Relaxed structures: GaBi

Films of GaBi with (110) faces were cut to different thicknesses. Each has the bulk's composition, and bare surfaces. The in-plane lattice was held at the bulk's, and all atoms relaxed.

The (110) surface of GaBi (F-43m), 17.9 Å film, relaxed in PBEsol (GPAW):
16
Lattice="6.327 0 0 0 4.4739 0 0 0 28.6724" pbc="T T F"
Bi 3.053 2.237 6.219
Ga 4.359 0 7.078
Ga 1.714 2.237 8.617
Bi 0.116 0 8.815
Bi 3.222 2.237 10.925
Ga 4.813 0 11.033
Ga 1.642 2.237 13.162
Bi 0.062 0 13.267
Bi 3.225 2.237 15.405
Ga 4.806 0 15.51
Ga 1.649 2.237 17.64
Bi 0.059 0 17.747
Bi 3.28 2.237 19.857
Ga 4.878 0 20.055
Ga 1.195 2.237 21.595
Bi 6.217 0 22.453
